Relaxed structures: KMnSb

Films of KMnSb with (100) faces were cut to different thicknesses. Each has the bulk's composition, and bare surfaces. The in-plane lattice was held at the bulk's, and all atoms relaxed.

KMnSb (P4/nmm), spin-polarized, not the ground state, relaxed in PBEsol (GPAW):
{"group": "P4/nmm", "origin": 2, "cell": {"a": 4.533, "c": 8.143}, "sites": [["K", "2c", 0.25, 0.25, 0.6535], ["Mn", "2a", 0.25, 0.75, 0], ["Sb", "2c", 0.25, 0.25, 0.1818]]}

The (100) surface of KMnSb (P4/nmm), 4.5 Å film, spin-polarized, not the ground state, relaxed in PBEsol (GPAW):
6
Lattice="4.5326 0 0 0 8.1429 0 0 0 15.2734" pbc="T T F"
K 0 5.116 6.099
Sb 0 1.718 6.805
Mn 2.266 0.457 6.988
Mn 0 7.685 8.285
Sb 2.266 6.425 8.469
K 2.266 3.027 9.174

The (100) surface of KMnSb (P4/nmm), 6.8 Å film, spin-polarized, not the ground state, relaxed in PBEsol (GPAW):
9
Lattice="4.5326 0 0 0 8.1429 0 0 0 17.5469" pbc="T T F"
K 0 5.669 6.145
Sb 0 1.199 6.624
Mn 2.266 0.232 7.425
K 2.266 2.975 8.773
Sb 2.266 6.183 8.773
Mn 0 7.877 8.773
Mn 2.266 0.232 10.122
Sb 0 1.199 10.923
K 0 5.669 11.402

The (100) surface of KMnSb (P4/nmm), 9.1 Å film, spin-polarized, not the ground state, relaxed in PBEsol (GPAW):
12
Lattice="4.5326 0 0 0 8.1429 0 0 0 19.8203" pbc="T T F"
K 0 5.73 6.186
Sb 0 1.304 6.47
Mn 2.266 0.264 7.052
K 2.266 2.988 8.689
Sb 2.266 6.535 8.823
Mn 0 8.089 8.831
Mn 2.266 0.054 10.989
Sb 0 1.607 10.997
K 0 5.155 11.131
Mn 0 7.879 12.769
Sb 2.266 6.839 13.35
K 2.266 2.413 13.634

The (100) surface of KMnSb (P4/nmm), 11.4 Å film, spin-polarized, not the ground state, relaxed in PBEsol (GPAW):
15
Lattice="4.5326 0 0 0 8.1429 0 0 0 22.0938" pbc="T T F"
K 0 5.553 6.218
Sb 0 1.362 6.478
Mn 2.266 0.237 6.966
K 2.266 2.882 8.808
Sb 2.266 6.504 8.778
Mn 0 8.054 8.751
Sb 0 1.371 11.047
K 0 5.23 11.047
Mn 2.266 8.024 11.047
K 2.266 2.882 13.286
Sb 2.266 6.504 13.316
Mn 0 8.054 13.343
Mn 2.266 0.237 15.128
Sb 0 1.362 15.616
K 0 5.553 15.876
